Relaxed structures from a DFT study of interstitial B in MgO (Fm-3m)

They can include metastable forms and reference structures, such as a clean host or a free molecule. Learned potentials proposed many of the starting structures, and made any amorphous part.

A periodic cell (BMg39O39, charge +3), relaxed in r2SCAN:
79
Lattice="-6.306 4.204 6.306 -6.306 -6.306 4.204 6.306 4.204 6.306" pbc="T T T"
O -2.125 -2.146 2.147
Mg -2.139 -0.071 2.13
O 0.004 -0.051 2.122
Mg -2.023 -2.136 4.229
O -2.121 -0.052 4.225
Mg -4.206 0.04 4.229
O -4.203 2.093 4.22
O 0.004 2.085 4.247
Mg 0.013 -0.059 4.254
Mg -2.135 2.085 4.254
Mg 2.1 2.111 4.281
O -4.376 -2.292 4.396
B -5.242 -3.159 5.259
O -4.37 -4.021 6.129
O -6.113 -2.304 6.129
O -2.047 -2.105 6.329
O -4.181 0.013 6.325
Mg -2.042 0.022 6.323
O 0.025 -0.011 6.313
Mg -6.28 0.051 6.298
O -6.307 2.089 6.32
Mg -4.194 2.087 6.318
O -2.09 2.086 6.32
Mg 0.014 2.088 6.321
O 2.128 2.087 6.321
Mg -6.278 4.131 6.341
O -4.179 4.16 6.316
Mg -2.044 4.152 6.319
O 0.024 4.189 6.329
Mg 2.122 4.193 6.343
O 4.253 4.22 6.351
Mg -6.497 -4.419 6.518
Mg -3.982 -1.918 6.526
O -8.361 -2.124 8.384
O -6.278 -0.055 8.375
Mg -8.346 -0.029 8.363
Mg 0.03 -0.002 8.368
Mg -6.302 2.065 8.425
O -4.205 2.08 8.419
Mg -2.136 2.09 8.385
O 0 2.094 8.393
Mg 2.099 2.066 8.363
Mg -4.207 4.124 8.412
O -2.125 4.229 8.414
Mg 0.012 4.236 8.386
Mg -6.28 -2.124 8.486
O -4.183 -2.107 8.461
Mg -2.039 -2.1 8.48
Mg -4.193 0.022 8.468
O -2.056 -0.006 8.46
O 2.098 4.144 8.462
Mg -10.289 -0.214 10.32
Mg -0.199 2.298 10.324
O -8.355 -0.023 10.515
Mg -6.274 -0.015 10.521
O -4.202 -0.019 10.539
Mg -2.16 -0.004 10.544
O -6.285 2.076 10.518
Mg -4.214 2.093 10.522
O -2.134 2.098 10.513
O -4.209 4.238 10.483
Mg -2.141 4.249 10.508
O 0.001 4.232 10.516
O -2.127 6.324 10.494
Mg 0.006 6.316 10.521
O 0.202 0.171 10.698
Mg -8.334 0.006 12.616
O -6.288 0 12.632
Mg -4.213 -0.021 12.631
O -2.127 -0.023 12.633
Mg -6.272 2.092 12.632
O -4.2 2.092 12.613
Mg -2.156 2.077 12.606
Mg -4.184 4.185 12.604
O -2.054 4.16 12.594
Mg -2.09 6.292 12.627
Mg -4.191 2.051 14.682
O -4.178 4.182 14.69
O -6.277 2.129 14.775

A periodic cell (BMg39O39, charge +1), relaxed in r2SCAN:
79
Lattice="-6.306 4.204 6.306 -6.306 -6.306 4.204 6.306 4.204 6.306" pbc="T T T"
O -2.133 -2.126 2.136
O -0.098 -0.074 2.131
Mg -2.142 -0.028 2.123
Mg -4.225 -4.209 3.983
Mg -2.11 -2.093 4.232
Mg -4.216 0.028 4.197
O -2.124 0.018 4.224
Mg -0.017 0.012 4.2
O -4.211 2.101 4.202
Mg -2.135 2.119 4.233
O 0.019 2.121 4.188
O -4.216 -2.121 4.251
Mg 2.131 2.157 4.468
O -4.745 -4.708 5.8
O -4.201 4.139 6.237
Mg -6.558 -4.2 6.307
O -6.289 -2.115 6.315
O -2.065 -2.046 6.321
Mg -6.334 0.027 6.311
Mg -2.08 0.047 6.31
O 0.004 0.036 6.301
O -4.216 0.076 6.313
O -6.313 2.106 6.333
Mg -4.213 2.103 6.293
O -2.099 2.122 6.32
Mg -0.023 2.126 6.333
O 4.178 4.211 6.326
Mg -4.176 -1.84 6.351
O 2.095 2.125 6.384
B -4.024 -4.02 6.493
O -8.407 -2.09 8.405
Mg -6.31 -2.091 8.418
Mg -2.096 -2.08 8.43
Mg -8.406 -0.002 8.4
O -6.324 0.002 8.418
Mg -4.217 0.032 8.444
O -2.129 0.016 8.394
Mg -0.043 0.009 8.389
Mg -6.349 2.084 8.432
O -4.212 2.062 8.431
Mg -2.092 2.097 8.423
O -0.01 2.121 8.419
Mg 2.089 2.119 8.42
Mg -4.226 3.987 8.414
O -2.135 4.25 8.424
Mg 0.008 4.197 8.426
O 2.09 4.202 8.432
O -4.21 -2.05 8.46
O -0.1 0.024 10.435
Mg -8.427 -2.09 10.52
O -6.319 -2.088 10.529
Mg -0.019 -2.089 10.523
Mg -6.297 0.006 10.508
O -4.216 0.015 10.528
Mg -2.142 0.01 10.485
O -6.311 2.1 10.531
Mg -4.216 2.095 10.544
O -2.127 2.128 10.519
Mg -0.02 2.1 10.519
Mg -2.107 4.229 10.521
O -0.004 4.21 10.522
O -4.213 4.254 10.497
Mg -4.214 -2.058 10.559
O -8.441 0.008 10.558
O -2.064 6.325 10.569
Mg 0.026 6.322 10.56
O -6.24 0.011 12.629
Mg -4.209 0.01 12.625
O -2.177 0.015 12.622
O -4.21 2.127 12.614
Mg -2.134 2.136 12.615
Mg -6.281 2.152 12.621
Mg -4.213 4.211 12.629
O -2.111 4.217 12.618
Mg -8.155 0.053 12.668
Mg -2.08 6.323 12.663
O -6.309 2.112 14.712
Mg -4.213 2.079 14.695
O -4.217 4.206 14.668

A periodic cell (BMg39O39, charge -1, atomic moments summing to 1.2 μB), relaxed in r2SCAN:
79
Lattice="-6.306 4.204 6.306 -6.306 -6.306 4.204 6.306 4.204 6.306" pbc="T T T"
O -2.128 -2.141 2.133
O 0.033 -0.057 2.118
Mg -2.16 -0.141 2.157
Mg -4.196 -4.238 4.189
O -4.225 -2.144 4.234
Mg -2.129 -2.139 4.248
Mg -4.25 -0.043 4.233
Mg -0.04 -0.014 4.218
Mg 2.1 2.094 4.247
O -2.137 -0.101 4.3
O -4.307 2.064 4.296
Mg -2.157 2.051 4.343
O 0.031 2.089 4.266
O -4.18 -4.23 6.329
Mg -4.198 -2.098 6.329
O -2.116 -2.142 6.339
Mg -6.304 0.008 6.324
O -4.195 0.011 6.335
Mg -2.123 -0.034 6.337
O -0.029 -0.012 6.32
O -6.347 2.086 6.34
Mg -4.243 2.085 6.338
O -2.115 2.088 6.343
Mg -0.007 2.092 6.333
O 2.088 2.084 6.338
O 4.189 4.141 6.278
Mg -6.315 4.189 6.315
O -4.193 4.165 6.32
Mg -2.112 4.202 6.32
O -0.022 4.188 6.325
Mg 2.081 4.186 6.349
Mg -6.165 -4.283 6.386
O -6.172 -1.967 6.406
Mg -2.115 -2.15 8.41
Mg -6.315 -2.114 8.42
O -4.195 -2.124 8.447
Mg -8.421 0.003 8.435
O -6.336 0.01 8.437
Mg -4.249 -0.024 8.403
O -2.127 -0.037 8.385
Mg 0.009 -0.036 8.394
Mg -6.318 2.082 8.434
O -4.237 2.075 8.404
Mg -2.128 2.097 8.399
O -0.043 2.055 8.416
Mg -0.046 4.14 8.445
O 1.996 4.098 8.446
Mg -4.197 4.161 8.422
O -2.12 4.216 8.385
O -8.422 -2.066 8.462
Mg 2.039 2.053 8.452
Mg -2.183 -0.082 10.367
O 0.137 -0.111 10.367
O -2.21 2.234 10.371
O -8.422 -0.007 10.53
Mg -6.331 -0.021 10.516
O -4.267 -0.018 10.476
O -6.33 2.082 10.532
Mg -4.221 2.091 10.52
O -4.244 4.215 10.524
Mg -2.131 4.207 10.498
O -0.042 4.181 10.535
O -2.124 6.276 10.523
Mg -0.042 6.276 10.548
Mg -0.11 1.986 10.616
O -1.418 0.675 11.924
Mg -8.424 -0.023 12.623
O -6.355 -0.028 12.626
Mg -6.332 2.09 12.621
O -4.266 2.134 12.62
Mg -4.243 4.209 12.615
O -2.127 4.227 12.625
Mg -2.126 6.285 12.633
Mg -4.35 -0.059 12.662
B -2.211 -0.105 12.719
Mg -2.181 2.239 12.683
O -6.33 2.055 14.7
Mg -4.223 2.062 14.725
O -4.187 4.18 14.689

A periodic cell (BMg39O39, charge -3), relaxed in r2SCAN:
79
Lattice="-6.306 4.204 6.306 -6.306 -6.306 4.204 6.306 4.204 6.306" pbc="T T T"
O -2.142 -2.115 2.09
O -0.128 -0.129 2.117
Mg -2.124 -0.002 2.109
O -4.248 -1.991 4.087
Mg -6.297 -6.269 4.228
Mg -4.225 -4.196 4.171
Mg -2.146 -2.122 4.207
Mg -4.227 0.009 4.177
O -2.132 -0.005 4.188
Mg -0.016 -0.001 4.203
O -4.212 2.07 4.174
Mg -2.126 2.102 4.206
Mg 1.99 2.209 4.241
O -0.129 2.102 4.323
O -4.197 4.07 6.185
Mg -6.339 -4.192 6.293
B -4.237 -4.176 6.273
Mg -4.222 -2.072 6.283
O -6.428 -1.984 6.254
O -1.982 -1.989 6.303
Mg -6.354 0.03 6.258
O -4.215 0.001 6.283
Mg -2.095 0.006 6.292
O -2.137 2.043 6.276
Mg -4.205 2.071 6.295
Mg -0.038 2.113 6.326
O 2.087 2.132 6.314
O -0.021 0.023 6.356
O -6.26 2.091 6.356
O -1.892 3.977 8.216
Mg -4.295 4.172 8.308
O -8.414 -2.102 8.378
Mg -6.29 -2.113 8.35
Mg -2.097 -2.089 8.411
Mg -8.403 -0.007 8.38
O -6.297 0.007 8.365
Mg -4.214 0.024 8.396
O -2.133 0.02 8.396
Mg -0.018 0.006 8.403
Mg -6.332 2.077 8.42
O -4.22 2.092 8.408
Mg -2.099 2.079 8.392
O 0.034 2.068 8.383
Mg 2.087 2.108 8.384
Mg 0.01 4.198 8.382
O 2.093 4.237 8.377
O -4.192 -1.971 8.518
O -3.331 5.475 9.266
O -8.292 -0.016 10.379
O -0.115 0.046 10.413
Mg -2.238 4.364 10.379
Mg -8.409 -2.11 10.486
O -6.264 -2.092 10.465
Mg -4.2 -2.067 10.515
Mg -6.292 -0.013 10.471
O -4.215 0.041 10.529
Mg -2.126 0.024 10.501
O -6.344 2.056 10.505
Mg -4.23 2.098 10.524
O -2.143 2.117 10.488
Mg -0.035 2.133 10.489
O -0.015 4.244 10.477
Mg 0.017 6.343 10.529
O -2.116 -2.038 10.566
O -4.383 4 10.73
O -1.877 6.497 10.758
Mg -8.367 0.11 12.477
O -6.297 0.016 12.593
Mg -4.214 0.01 12.611
O -2.123 0.016 12.615
Mg -6.282 2.136 12.608
Mg -2.134 2.15 12.572
Mg -4.228 4.212 12.635
O -2.142 4.243 12.616
Mg -2.085 6.346 12.647
O -4.207 2.06 12.663
Mg -4.2 2.092 14.706
O -6.259 2.151 14.717
O -4.2 4.202 14.704

A periodic cell (BMg39O39, charge -2, atomic moments summing to 0.6 μB), relaxed in r2SCAN:
79
Lattice="-6.306 4.204 6.306 -6.306 -6.306 4.204 6.306 4.204 6.306" pbc="T T T"
O -2.128 -2.127 2.133
Mg -2.152 -0.093 2.117
O 0.068 -0.088 2.122
Mg -4.198 -4.24 4.196
O -4.226 -2.146 4.242
Mg -2.13 -2.12 4.242
Mg -4.255 -0.05 4.238
Mg -0.039 -0.004 4.212
Mg 2.092 2.094 4.24
O -2.137 -0.089 4.295
O -4.331 2.048 4.315
Mg -2.165 2.089 4.287
O 0.046 2.092 4.281
O 4.195 4.062 6.211
O -4.198 -4.228 6.328
Mg -4.196 -2.102 6.335
O -2.114 -2.14 6.338
Mg -6.306 -0.002 6.334
O -4.181 0.011 6.342
Mg -2.12 -0.025 6.333
O -0.037 -0.011 6.326
O -6.349 2.067 6.339
Mg -4.239 2.078 6.332
O -2.114 2.089 6.326
Mg -0.013 2.088 6.329
O 2.083 2.073 6.343
Mg -6.313 4.165 6.317
O -4.187 4.152 6.319
Mg -2.111 4.211 6.327
O -0.014 4.185 6.335
Mg -6.227 -4.285 6.359
Mg 2.09 4.177 6.36
O -6.126 -1.94 6.464
Mg -2.111 -2.164 8.401
Mg -6.312 -2.11 8.434
O -2.123 -0.051 8.404
Mg -8.419 0.022 8.449
Mg -4.24 -0.024 8.413
Mg 0.004 -0.045 8.403
O -0.05 2.046 8.411
Mg -6.312 2.083 8.436
O -4.242 2.067 8.381
Mg -2.134 2.087 8.383
Mg -4.197 4.16 8.422
O -2.12 4.235 8.362
O -4.186 -2.127 8.458
O -8.416 -1.993 8.531
O -6.332 0.026 8.452
Mg 2.03 2.057 8.464
Mg -0.049 4.136 8.455
O 1.978 4.087 8.459
O 0.168 -0.168 10.349
O -2.261 2.3 10.287
Mg -2.176 -0.169 10.433
O -8.42 0.019 10.545
Mg -6.323 -0.017 10.526
O -4.278 -0.023 10.467
O -6.332 2.086 10.535
Mg -4.21 2.091 10.516
O -4.253 4.229 10.526
Mg -2.14 4.205 10.5
O -0.051 4.175 10.545
O -2.125 6.256 10.503
Mg -0.041 6.266 10.542
Mg -0.189 1.958 10.657
O -1.389 0.816 11.816
Mg -8.424 -0.022 12.618
O -6.334 -0.029 12.627
Mg -6.325 2.087 12.619
O -4.293 2.164 12.617
Mg -4.245 4.206 12.614
O -2.129 4.204 12.636
Mg -2.129 6.261 12.628
Mg -4.283 -0.056 12.678
B -2.163 -0.06 12.668
Mg -2.207 2.176 12.78
O -6.326 2.04 14.688
Mg -4.222 2.057 14.729
O -4.189 4.191 14.691

A periodic cell (BMg39O39, atomic moments summing to 0.6 μB), relaxed in r2SCAN:
79
Lattice="-6.306 4.204 6.306 -6.306 -6.306 4.204 6.306 4.204 6.306" pbc="T T T"
Mg -0.014 0.001 0.013
O -2.128 -2.159 2.129
Mg -2.203 -0.196 2.137
O -0.042 0.006 2.122
Mg -4.194 -4.233 4.186
O -4.218 -2.134 4.225
Mg -2.124 -2.141 4.247
Mg -4.238 -0.032 4.226
Mg -0.034 -0.009 4.215
O 0.016 2.092 4.246
Mg 2.103 2.089 4.246
O -2.128 -0.079 4.276
O -4.288 2.073 4.277
Mg -2.142 2.069 4.429
Mg -6.124 -4.205 6.347
O -4.168 -4.222 6.329
Mg -4.195 -2.089 6.322
O -2.114 -2.134 6.33
Mg -6.296 0.013 6.319
O -4.203 0.008 6.327
Mg -2.117 -0.041 6.337
O -0.012 -0.024 6.316
O -6.341 2.1 6.344
Mg -4.25 2.093 6.347
Mg 0.002 2.085 6.338
O 2.089 2.08 6.329
O -4.206 4.175 6.328
Mg -2.116 4.211 6.333
O -0.024 4.185 6.32
Mg 2.073 4.178 6.332
O 4.183 4.168 6.303
O -6.22 -2.017 6.361
O -2.116 2.088 6.375
O -8.417 -2.085 8.447
Mg -6.316 -2.115 8.423
O -4.206 -2.119 8.434
Mg -2.118 -2.15 8.403
Mg -8.421 -0.004 8.434
O -6.329 -0.002 8.427
Mg -4.251 -0.019 8.401
O -2.128 -0.033 8.373
Mg 0.01 -0.036 8.398
Mg 2.043 2.042 8.437
Mg -6.323 2.086 8.435
O -4.242 2.088 8.42
Mg -2.128 2.102 8.411
O -0.038 2.055 8.416
Mg -0.056 4.141 8.433
O 1.989 4.092 8.432
Mg -4.208 4.174 8.427
O -2.125 4.208 8.401
Mg -2.169 -0.069 10.322
O 0.104 -0.057 10.414
O -2.157 2.199 10.42
O -8.422 -0.012 10.525
Mg -6.336 -0.019 10.507
O -4.242 -0.024 10.504
Mg -0.048 2.049 10.544
O -6.322 2.082 10.53
Mg -4.211 2.086 10.525
O -4.236 4.2 10.524
Mg -2.123 4.211 10.495
O -0.03 4.191 10.529
O -2.121 6.285 10.527
Mg -0.041 6.286 10.551
O -1.552 0.539 11.993
Mg -4.407 -0.1 12.646
Mg -8.425 -0.019 12.624
O -6.372 -0.027 12.622
Mg -6.326 2.086 12.621
O -4.2 2.055 12.623
Mg -2.099 2.277 12.648
Mg -4.23 4.196 12.614
O -2.117 4.237 12.621
Mg -2.122 6.286 12.624
B -2.253 -0.143 12.827
O -6.327 2.069 14.707
Mg -4.215 2.061 14.722
O -4.195 4.169 14.69

A periodic cell (BMg39O39, charge +2, atomic moments summing to 0.7 μB), relaxed in r2SCAN:
79
Lattice="-6.306 4.204 6.306 -6.306 -6.306 4.204 6.306 4.204 6.306" pbc="T T T"
Mg -2.109 -0.141 1.953
O -2.105 -2.126 2.083
O -0.024 -0.011 2.094
B -2.737 1.469 3.572
O -2.298 0.113 4.014
O -4.095 1.917 4.011
Mg -4.232 -4.212 4.192
O -4.227 -2.139 4.2
Mg -2.127 -2.147 4.184
Mg -4.359 -0.147 4.19
Mg 0.046 0.012 4.18
O 0.139 2.106 4.208
Mg 2.143 2.092 4.195
Mg -1.573 2.629 4.727
O -0.058 4.154 6.244
Mg -6.262 -4.239 6.318
O -4.196 -4.225 6.285
O -6.338 -2.142 6.311
Mg -4.196 -2.125 6.291
O -2.113 -2.066 6.264
Mg -6.33 0.009 6.286
O -4.215 -0.005 6.269
Mg -2.128 0.016 6.344
O -0.038 0.008 6.269
O -6.282 2.095 6.255
Mg -4.193 2.08 6.339
O 2.124 2.08 6.309
O -4.197 4.168 6.268
Mg 2.087 4.172 6.269
O 4.201 4.179 6.268
Mg 0.122 2.05 6.436
O -2.095 2.109 6.441
O 2.038 4.152 8.348
O -4.179 -2.089 8.382
Mg -2.103 -2.105 8.387
O -8.403 -1.964 8.404
Mg -6.179 -1.975 8.353
Mg -8.421 0.034 8.386
O -6.294 0.029 8.381
Mg -4.191 0.016 8.391
O -2.104 -0.017 8.41
Mg -0.016 -0.03 8.414
Mg -6.295 2.095 8.395
O -4.212 2.097 8.413
O -0.006 2.071 8.443
Mg 2.092 2.069 8.409
Mg -4.212 4.186 8.417
O -2.116 4.205 8.432
Mg -0.038 4.171 8.396
Mg -2.108 2.092 8.452
O -8.427 0.018 10.509
Mg -6.348 0.01 10.465
O -4.239 -0.02 10.471
Mg -2.132 -0.044 10.458
O -0.043 -0.039 10.539
O -2.124 2.039 10.543
Mg -0.045 2.045 10.521
O -6.348 2.131 10.496
Mg -4.219 2.1 10.496
O -4.198 4.183 10.506
Mg -2.119 4.186 10.504
O -0.042 4.179 10.5
O -2.109 6.309 10.488
Mg -0.062 6.281 10.472
Mg -8.458 -1.981 10.633
Mg -4.356 -0.016 12.461
Mg -8.425 0.018 12.615
O -6.348 -0.014 12.576
Mg -6.334 2.116 12.589
O -4.219 2.069 12.602
Mg -2.129 2.132 12.618
Mg -4.204 4.186 12.594
O -2.112 4.203 12.591
Mg -2.105 6.274 12.568
Mg 0.011 8.384 12.582
O -2.293 -0.189 12.726
O -6.283 2.061 14.685
Mg -4.197 2.134 14.68
O -4.235 4.2 14.7

A periodic cell (BMg39O39, charge +1), relaxed in r2SCAN:
79
Lattice="-6.306 4.204 6.306 -6.306 -6.306 4.204 6.306 4.204 6.306" pbc="T T T"
O -2.197 -2.089 2.021
Mg -2.148 0.014 2.072
O -0.031 0.001 2.075
Mg -2.457 -2.032 4.115
Mg -4.26 -4.215 4.185
O -4.341 -2.088 4.178
Mg -4.282 0.062 4.178
O -2.206 0.071 4.17
Mg -0.06 0.234 4.15
O -4.241 2.131 4.185
Mg -2.162 2.143 4.173
Mg 2.088 2.121 4.165
O -0.031 2.166 4.169
O -2.11 -2.087 6.245
O -0.023 -0.023 6.237
O -6.331 2.101 6.232
Mg -6.337 -4.173 6.26
O -4.234 -4.19 6.277
O -6.335 -2.088 6.297
Mg -4.259 -2.087 6.305
Mg -6.331 -0.012 6.269
O -4.239 0.009 6.287
Mg -2.134 0.004 6.263
Mg -4.214 2.106 6.269
O -2.129 2.107 6.275
Mg -0.032 2.113 6.28
O 2.057 2.095 6.251
O -0.024 4.16 6.287
Mg 2.109 4.181 6.281
O 4.196 4.184 6.279
Mg -6.357 2.121 8.167
Mg -2.102 2.105 8.349
Mg 2.024 2.102 8.33
O -8.411 -2.074 8.417
Mg -6.326 -2.096 8.379
O -4.226 -2.099 8.377
Mg -2.141 -2.087 8.395
Mg -8.44 0.027 8.386
O -6.33 0.04 8.417
Mg -4.215 0.003 8.395
O -2.113 0.008 8.368
Mg -0.029 0.024 8.397
O -4.241 2.106 8.4
O -0.034 2.099 8.364
Mg -4.231 4.21 8.388
O -2.134 4.21 8.379
Mg -0.03 4.19 8.409
O 2.061 4.198 8.385
B -6.698 2.221 10.402
O -10.532 -2.095 10.5
Mg -8.445 -2.109 10.496
Mg -0.026 -2.087 10.472
Mg -6.295 -0.211 10.504
O -4.136 -0.084 10.473
O -8.417 0.044 10.483
Mg -2.097 -0.034 10.485
O -0.028 -0.001 10.489
Mg -3.965 2.118 10.475
O -2.054 2.111 10.477
Mg -0.04 2.111 10.485
O -4.242 4.191 10.479
Mg -2.101 4.242 10.477
O -0.034 4.214 10.492
O -2.135 6.325 10.472
Mg -0.028 6.301 10.493
O -5.746 1.666 10.905
Mg -8.427 0.021 12.573
O -6.334 -0.041 12.634
Mg -4.214 0.011 12.581
O -2.113 0.014 12.589
Mg -2.097 2.118 12.627
Mg -4.216 4.197 12.585
O -2.113 4.219 12.579
Mg -2.158 6.306 12.557
O -4.141 2.125 12.671
Mg -6.292 2.093 12.799
O -6.331 2.121 14.736
Mg -4.195 2.12 14.722
O -4.243 4.217 14.701

A periodic cell (BMg80O80, charge +3), relaxed in r2SCAN:
161
Lattice="-4.204 8.408 8.408 -8.408 8.408 -4.204 -4.204 -8.408 8.408" pbc="T T T"
Mg -8.415 6.269 -2.094
O -6.312 6.293 -2.103
O -8.409 8.374 -2.102
O -4.213 2.109 0.001
Mg -2.18 2.111 0.004
Mg -8.405 4.2 -0.007
O -6.318 4.208 0.011
Mg -4.238 4.216 -0.012
O -8.415 6.294 0.017
Mg -6.314 6.296 0.005
O -10.504 8.403 0.002
Mg -8.414 8.355 0.053
Mg -10.515 4.197 2.023
Mg -2.149 -0.051 2.105
Mg -6.303 0.003 2.105
O -4.208 -0.002 2.095
O -10.507 2.099 2.07
Mg -8.359 2.097 2.054
O -6.305 2.105 2.102
Mg -4.231 2.097 2.105
O -2.13 2.101 2.098
O -8.448 4.188 2.148
Mg -6.304 4.208 2.103
O -4.217 4.208 2.095
O -10.523 6.269 2.144
Mg -8.415 6.289 2.122
O -6.317 6.31 2.106
Mg -10.512 8.418 2.111
O -8.411 8.392 2.117
Mg -6.309 8.404 2.114
O -10.51 10.512 2.105
Mg -8.419 10.499 2.136
Mg -10.512 12.608 2.108
Mg -10.306 1.894 4
Mg -6.302 -2.104 4.199
O -4.199 -2.098 4.199
Mg -2.103 -2.111 4.199
Mg -8.361 -0.051 4.2
O -10.508 -0.035 4.203
O -6.302 -0.002 4.208
Mg -4.207 0.004 4.198
O -8.378 2.101 4.206
Mg -6.278 2.097 4.199
O -4.204 2.105 4.202
Mg -8.325 4.198 4.215
O -6.293 4.208 4.208
Mg -4.206 4.208 4.2
O -8.442 6.27 4.225
Mg -6.292 6.311 4.206
O -4.192 6.309 4.198
Mg -10.515 6.392 4.214
O -10.51 8.423 4.209
Mg -8.402 8.419 4.211
O -6.301 8.405 4.214
Mg -10.512 10.519 4.209
O -8.396 10.508 4.215
Mg -12.607 12.605 4.205
O -10.508 12.608 4.2
O -12.606 14.7 4.203
Mg -12.601 16.731 4.208
Mg -2.15 2.097 4.25
O -12.422 2.29 4.388
O -10.697 4.019 4.39
B -11.561 3.156 5.252
O -10.698 2.293 6.116
O -12.425 4.018 6.113
Mg -6.354 -4.198 6.256
O -4.201 -4.201 6.275
Mg -8.418 -2.11 6.302
O -6.309 -2.095 6.311
Mg -4.207 -2.05 6.258
Mg -10.521 -0.086 6.3
O -8.451 0.039 6.292
Mg -6.302 0.01 6.304
O -4.201 0.008 6.3
Mg -8.33 2.111 6.3
O -6.297 2.109 6.303
Mg -4.204 2.109 6.313
O -8.376 4.209 6.307
Mg -6.271 4.215 6.316
O -4.192 4.208 6.293
O -10.509 6.342 6.306
O -6.289 6.322 6.308
Mg -4.195 6.297 6.3
Mg -12.606 6.393 6.294
Mg -8.353 6.361 6.312
O -12.613 8.423 6.298
Mg -10.501 8.447 6.313
O -8.389 8.421 6.311
Mg -6.284 8.424 6.313
Mg -12.61 10.518 6.3
O -10.507 10.515 6.307
Mg -8.415 10.516 6.303
O -12.614 12.608 6.308
Mg -10.514 12.605 6.304
O -8.411 12.612 6.305
Mg -12.813 1.896 6.508
Mg -10.306 4.413 6.508
Mg -4.409 -3.995 8.203
O -6.337 -4.199 8.404
O -8.425 -2.084 8.403
O -4.205 -2.065 8.406
Mg -6.361 -2.047 8.399
O -10.532 0.038 8.371
Mg -8.43 0.019 8.4
O -6.325 0.014 8.4
Mg -4.213 0.039 8.398
O -12.614 2.099 8.438
O -8.455 2.12 8.367
Mg -6.299 2.107 8.409
O -4.208 2.107 8.405
O -14.674 4.189 8.36
O -10.512 4.207 8.435
O -6.302 4.203 8.406
O -12.599 6.268 8.364
O -8.405 6.312 8.402
Mg -6.295 6.298 8.409
Mg -12.609 8.417 8.396
O -10.513 8.416 8.411
Mg -8.412 8.418 8.407
O -6.263 8.446 8.422
O -12.612 10.512 8.404
Mg -10.509 10.517 8.399
Mg -10.523 2.11 8.49
Mg -12.607 4.197 8.486
Mg -8.359 4.211 8.455
Mg -10.507 6.358 8.454
Mg -6.388 -4.209 10.496
Mg -8.421 -2.096 10.506
O -6.271 -2.137 10.485
O -8.413 -0.002 10.498
Mg -6.312 0.011 10.501
O -10.515 2.1 10.522
Mg -8.41 2.099 10.511
O -6.318 2.1 10.497
O -12.61 4.198 10.518
Mg -10.506 4.21 10.536
O -8.408 4.202 10.509
Mg -6.297 4.199 10.509
O -14.707 6.294 10.489
Mg -12.611 6.297 10.514
O -10.515 6.309 10.512
Mg -8.412 6.304 10.512
O -6.309 6.299 10.506
Mg -14.707 8.355 10.455
O -12.617 8.403 10.506
Mg -6.298 -2.118 12.588
Mg -8.404 -0.004 12.597
O -6.302 -0.015 12.595
Mg -10.508 2.099 12.609
O -8.402 2.099 12.597
Mg -6.295 2.092 12.576
Mg -12.62 4.199 12.611
O -10.509 4.203 12.61
Mg -8.411 4.21 12.583
O -6.307 4.198 12.601
Mg -14.706 6.269 12.602
O -12.608 6.3 12.614
Mg -8.395 2.109 14.631
O -8.385 0.037 14.748
O -10.463 2.118 14.753
